Relaxed structures: YNi2CuGa4

Films of YNi2CuGa4 with (11-20) faces were cut to different thicknesses. Each has the bulk's composition, and bare surfaces. Indices refer to the conventional cell of the ordered crystal (R-3m). The in-plane lattice was held at the bulk's, and all atoms relaxed.

YNi2CuGa4 (R-3m), relaxed in r2SCAN+rVV10:
{"group": "R-3m", "cell": {"a": 4.051, "c": 25.513}, "sites": [["Cu", "3b", 0, 0, 0.5], ["Ga", "6c", 0, 0, 0.1292], ["Ga", "6c", 0, 0, 0.4029], ["Ni", "6c", 0, 0, 0.233], ["Y", "3a", 0, 0, 0]]}

The (11-20) surface of YNi2CuGa4 (R-3m), 4.1 Å film, relaxed in r2SCAN:
16
Lattice="8.868 0.021 0 -1.8785 6.7837 0 0 0 15.0258" pbc="T T F"
Ga 4.7 2.584 6.336
Ga 2.29 4.221 6.336
Cu 4.434 0.011 6.437
Ga 6.729 0.654 6.469
Ga 0.261 6.15 6.469
Ni 2.434 1.766 6.574
Ni 4.556 5.039 6.574
Y -0.939 3.392 6.722
Y 0 0 8.304
Ni 5.495 1.647 8.452
Ni 1.494 5.157 8.452
Ga 1.2 2.758 8.557
Cu 3.495 3.402 8.589
Ga 5.79 4.046 8.557
Ga 3.229 0.829 8.69
Ga 3.761 5.976 8.69

The (11-20) surface of YNi2CuGa4 (R-3m), 4.1 Å film, relaxed in PBEsol:
16
Lattice="8.7654 0 0 -1.8727 6.763 0 0 0 15.0258" pbc="T T F"
Ga 4.632 2.567 6.329
Ga 2.261 4.196 6.329
Ga 6.68 0.634 6.431
Ga 0.213 6.129 6.431
Cu 4.383 0 6.451
Ni 2.36 1.749 6.601
Ni 4.532 5.014 6.601
Y -0.936 3.381 6.731
Y 0 0 8.295
Ni 5.469 1.632 8.425
Ni 1.424 5.131 8.425
Ga 1.149 2.748 8.595
Cu 3.446 3.382 8.575
Ga 5.744 4.015 8.595
Ga 3.197 0.814 8.697
Ga 3.696 5.949 8.697

The (11-20) surface of YNi2CuGa4 (R-3m), 4.1 Å film, relaxed in r2SCAN+rVV10:
16
Lattice="8.8205 0.0156 0 -1.8725 6.7622 0 0 0 15.0258" pbc="T T F"
Ga 4.675 2.569 6.333
Ga 2.273 4.208 6.333
Cu 4.41 0.008 6.45
Ga 6.703 0.642 6.463
Ga 0.245 6.136 6.463
Ni 2.409 1.762 6.58
Ni 4.539 5.016 6.58
Y -0.936 3.381 6.704
Y 0 0 8.321
Ni 5.475 1.634 8.446
Ni 1.473 5.143 8.446
Ga 1.181 2.755 8.563
Cu 3.474 3.389 8.576
Ga 5.767 4.023 8.563
Ga 3.209 0.827 8.693
Ga 3.739 5.95 8.693

The (11-20) surface of YNi2CuGa4 (R-3m), 6.1 Å film, relaxed in r2SCAN:
24
Lattice="8.868 0.021 0 -1.8785 6.7837 0 0 0 17.0516" pbc="T T F"
Cu 4.434 0.011 6.323
Ga 6.835 0.436 6.389
Ga 4.865 2.486 6.396
Ga 2.124 4.319 6.396
Ga 0.154 6.369 6.389
Ni 2.539 1.909 6.614
Ni 4.45 4.896 6.614
Y -0.939 3.392 6.737
Y 0 0 8.526
Ga 3.431 0.829 8.526
Ni 6.139 1.604 8.526
Ga 1.198 2.694 8.526
Cu 3.495 3.402 8.526
Ga 5.791 4.111 8.526
Ni 0.851 5.201 8.526
Ga 3.558 5.976 8.526
Y -0.939 3.392 10.314
Ni 2.539 1.909 10.438
Ni 4.45 4.896 10.438
Cu 4.434 0.011 10.729
Ga 6.835 0.436 10.663
Ga 4.865 2.486 10.656
Ga 2.124 4.319 10.656
Ga 0.154 6.369 10.663

The (11-20) surface of YNi2CuGa4 (R-3m), 6.1 Å film, relaxed in PBEsol:
24
Lattice="8.7654 0 0 -1.8727 6.763 0 0 0 17.0516" pbc="T T F"
Cu 4.383 0 6.319
Ga 6.79 0.43 6.376
Ga 4.806 2.47 6.397
Ga 2.087 4.293 6.397
Ga 0.102 6.333 6.376
Ni 2.487 1.886 6.621
Ni 4.406 4.877 6.621
Y -0.936 3.381 6.741
Y 0 0 8.526
Ga 3.383 0.807 8.526
Ni 6.097 1.598 8.526
Ga 1.157 2.668 8.526
Cu 3.446 3.382 8.526
Ga 5.735 4.095 8.526
Ni 0.795 5.165 8.526
Ga 3.509 5.956 8.526
Y -0.936 3.381 10.31
Ni 2.487 1.886 10.43
Ni 4.406 4.877 10.43
Cu 4.383 0 10.733
Ga 6.79 0.43 10.675
Ga 4.806 2.47 10.655
Ga 2.087 4.293 10.655
Ga 0.102 6.333 10.675

The (11-20) surface of YNi2CuGa4 (R-3m), 6.1 Å film, relaxed in r2SCAN+rVV10:
24
Lattice="8.8205 0.0156 0 -1.8725 6.7622 0 0 0 17.0516" pbc="T T F"
Cu 4.41 0.008 6.332
Ga 6.806 0.437 6.388
Ga 4.833 2.475 6.397
Ga 2.115 4.303 6.397
Ga 0.142 6.341 6.388
Ni 2.511 1.898 6.617
Ni 4.437 4.88 6.617
Y -0.936 3.381 6.726
Y 0 0 8.526
Ga 3.416 0.831 8.526
Ni 6.086 1.59 8.526
Ga 1.182 2.687 8.526
Cu 3.474 3.389 8.526
Ga 5.766 4.091 8.526
Ni 0.862 5.188 8.526
Ga 3.532 5.947 8.526
Y -0.936 3.381 10.325
Ni 2.511 1.898 10.434
Ni 4.437 4.88 10.434
Cu 4.41 0.008 10.72
Ga 6.806 0.437 10.663
Ga 4.833 2.475 10.654
Ga 2.115 4.303 10.654
Ga 0.142 6.341 10.663

The (11-20) surface of YNi2CuGa4 (R-3m), 8.1 Å film, relaxed in r2SCAN:
32
Lattice="8.868 0.021 0 -1.8785 6.7837 0 0 0 19.0773" pbc="T T F"
Ga 4.834 2.502 6.317
Ga 2.156 4.302 6.317
Cu 4.434 0.011 6.446
Ga 6.815 0.577 6.419
Ga 0.174 6.228 6.419
Ni 2.498 1.845 6.587
Y -0.939 3.392 6.552
Ni 4.492 4.96 6.587
Ga 1.122 2.745 8.41
Ga 5.867 4.06 8.41
Cu 3.495 3.402 8.456
Y 0 0 8.609
Ga 3.32 0.871 8.55
Ni 5.853 1.585 8.637
Ni 1.137 5.22 8.637
Ga 3.67 5.933 8.55
Ni 2.076 1.828 10.44
Ni 4.913 4.977 10.44
Ga 4.609 2.541 10.527
Y -0.939 3.392 10.469
Ga 2.381 4.263 10.527
Cu 4.434 0.011 10.621
Ga 6.806 0.668 10.667
Ga 0.183 6.137 10.667
Y 0 0 12.526
Ni 5.431 1.568 12.49
Ni 1.559 5.237 12.49
Cu 3.495 3.402 12.631
Ga 1.113 2.836 12.658
Ga 5.876 3.969 12.658
Ga 3.095 0.911 12.76
Ga 3.895 5.894 12.76

The (11-20) surface of YNi2CuGa4 (R-3m), 8.1 Å film, relaxed in PBEsol:
32
Lattice="8.7654 0 0 -1.8727 6.763 0 0 0 19.0773" pbc="T T F"
Ga 4.767 2.486 6.318
Ga 2.126 4.277 6.318
Ga 6.777 0.549 6.423
Ga 0.115 6.214 6.423
Cu 4.383 0 6.457
Ni 2.44 1.826 6.6
Y -0.936 3.381 6.571
Ni 4.452 4.937 6.6
Ga 1.085 2.717 8.423
Cu 3.446 3.382 8.448
Ga 5.808 4.046 8.423
Y 0 0 8.629
Ga 3.273 0.858 8.566
Ni 5.818 1.578 8.613
Ni 1.074 5.185 8.613
Ga 3.62 5.905 8.566
Y -0.936 3.381 10.449
Ni 2.011 1.803 10.465
Ga 4.556 2.524 10.512
Ga 2.337 4.239 10.512
Ni 4.882 4.96 10.465
Cu 4.383 0 10.629
Ga 6.745 0.665 10.654
Ga 0.148 6.098 10.654
Y 0 0 12.506
Ni 5.389 1.556 12.478
Ni 1.504 5.207 12.478
Cu 3.446 3.382 12.62
Ga 1.052 2.833 12.655
Ga 5.841 3.93 12.655
Ga 3.062 0.896 12.759
Ga 3.83 5.867 12.759

The (11-20) surface of YNi2CuGa4 (R-3m), 8.1 Å film, relaxed in r2SCAN+rVV10:
32
Lattice="8.8205 0.0156 0 -1.8725 6.7622 0 0 0 19.0773" pbc="T T F"
Ga 4.805 2.49 6.324
Ga 2.143 4.287 6.324
Ga 6.788 0.567 6.42
Ga 0.16 6.211 6.42
Cu 4.41 0.008 6.469
Y -0.936 3.381 6.549
Ni 2.474 1.838 6.595
Ni 4.474 4.94 6.595
Ga 1.11 2.735 8.417
Ga 5.838 4.043 8.417
Cu 3.474 3.389 8.458
Y 0 0 8.612
Ga 3.297 0.869 8.558
Ni 5.825 1.575 8.63
Ni 1.123 5.203 8.63
Ga 3.651 5.909 8.558
Ni 2.059 1.822 10.447
Ni 4.889 4.956 10.447
Ga 4.588 2.528 10.52
Y -0.936 3.381 10.465
Ga 2.361 4.25 10.52
Cu 4.41 0.008 10.619
Ga 6.774 0.662 10.661
Ga 0.174 6.116 10.661
Y 0 0 12.528
Ni 5.41 1.559 12.482
Ni 1.538 5.219 12.482
Cu 3.474 3.389 12.608
Ga 1.096 2.829 12.657
Ga 5.852 3.948 12.657
Ga 3.08 0.906 12.753
Ga 3.869 5.871 12.753

The (11-20) surface of YNi2CuGa4 (R-3m), 10.1 Å film, relaxed in r2SCAN:
40
Lattice="8.868 0.021 0 -1.8785 6.7837 0 0 0 21.1031" pbc="T T F"
Cu 4.434 0.011 6.437
Ga 6.806 0.553 6.363
Ga 4.822 2.502 6.392
Ga 2.168 4.303 6.392
Ga 0.184 6.252 6.363
Ni 2.501 1.87 6.599
Y -0.939 3.392 6.646
Ni 4.488 4.934 6.599
Y 0 0 8.447
Ga 3.296 0.855 8.536
Ga 1.14 2.714 8.476
Ga 5.85 4.09 8.476
Ga 3.693 5.949 8.536
Ni 5.923 1.6 8.576
Cu 3.495 3.402 8.598
Ni 1.066 5.204 8.576
Cu 4.434 0.011 10.552
Ga 6.903 0.597 10.552
Ni 2.316 1.907 10.552
Ga 4.811 2.487 10.552
Y -0.939 3.392 10.552
Ga 2.178 4.318 10.552
Ni 4.673 4.898 10.552
Ga 0.087 6.208 10.552
Ni 5.923 1.6 12.527
Cu 3.495 3.402 12.506
Ni 1.066 5.204 12.527
Ga 3.296 0.855 12.567
Ga 1.14 2.714 12.627
Ga 5.85 4.09 12.627
Ga 3.693 5.949 12.567
Y 0 0 12.656
Ni 2.501 1.87 14.504
Y -0.939 3.392 14.457
Ni 4.488 4.934 14.504
Cu 4.434 0.011 14.666
Ga 6.806 0.553 14.74
Ga 4.822 2.502 14.711
Ga 2.168 4.303 14.711
Ga 0.184 6.252 14.74

The (11-20) surface of YNi2CuGa4 (R-3m), 10.1 Å film, relaxed in PBEsol:
40
Lattice="8.7654 0 0 -1.8727 6.763 0 0 0 21.1031" pbc="T T F"
Cu 4.383 0 6.436
Ga 6.763 0.528 6.355
Ga 4.76 2.483 6.396
Ga 2.133 4.28 6.396
Ga 0.13 6.235 6.355
Ni 2.441 1.854 6.615
Ni 4.452 4.909 6.615
Y -0.936 3.381 6.655
Y 0 0 8.455
Ga 3.259 0.838 8.54
Ga 1.095 2.692 8.493
Ga 5.797 4.071 8.493
Ga 3.633 5.925 8.54
Ni 5.896 1.592 8.567
Cu 3.446 3.382 8.599
Ni 0.997 5.171 8.567
Cu 4.383 0 10.552
Ga 6.85 0.586 10.552
Ni 2.27 1.886 10.552
Ga 4.76 2.462 10.552
Y -0.936 3.381 10.552
Ga 2.133 4.301 10.552
Ni 4.622 4.877 10.552
Ga 0.042 6.177 10.552
Ni 5.896 1.592 12.537
Cu 3.446 3.382 12.504
Ni 0.997 5.171 12.537
Y 0 0 12.648
Ga 3.259 0.838 12.564
Ga 1.095 2.692 12.61
Ga 5.797 4.071 12.61
Ga 3.633 5.925 12.564
Y -0.936 3.381 14.448
Ni 2.441 1.854 14.488
Ni 4.452 4.909 14.488
Cu 4.383 0 14.667
Ga 6.763 0.528 14.748
Ga 4.76 2.483 14.707
Ga 2.133 4.28 14.707
Ga 0.13 6.235 14.748

The (11-20) surface of YNi2CuGa4 (R-3m), 10.1 Å film, relaxed in r2SCAN+rVV10:
40
Lattice="8.8205 0.0156 0 -1.8725 6.7622 0 0 0 21.1031" pbc="T T F"
Ga 6.777 0.547 6.369
Ga 4.791 2.491 6.398
Ga 2.157 4.287 6.398
Ga 0.171 6.231 6.369
Cu 4.41 0.008 6.461
Ni 2.474 1.861 6.609
Y -0.936 3.381 6.638
Ni 4.474 4.917 6.609
Y 0 0 8.459
Ga 3.277 0.856 8.544
Ga 1.124 2.708 8.483
Ga 5.824 4.07 8.483
Ga 3.671 5.922 8.544
Ni 5.884 1.588 8.576
Cu 3.474 3.389 8.601
Ni 1.064 5.19 8.576
Cu 4.41 0.008 10.552
Ga 6.864 0.595 10.552
Ni 2.284 1.897 10.552
Ga 4.777 2.474 10.552
Y -0.936 3.381 10.552
Ga 2.171 4.303 10.552
Ni 4.664 4.881 10.552
Ga 0.084 6.183 10.552
Ni 5.884 1.588 12.527
Cu 3.474 3.389 12.503
Ni 1.064 5.19 12.527
Y 0 0 12.644
Ga 3.277 0.856 12.559
Ga 1.124 2.708 12.62
Ga 5.824 4.07 12.62
Ga 3.671 5.922 12.559
Ni 2.474 1.861 14.494
Y -0.936 3.381 14.465
Ni 4.474 4.917 14.494
Cu 4.41 0.008 14.642
Ga 6.777 0.547 14.735
Ga 4.791 2.491 14.706
Ga 2.157 4.287 14.706
Ga 0.171 6.231 14.735
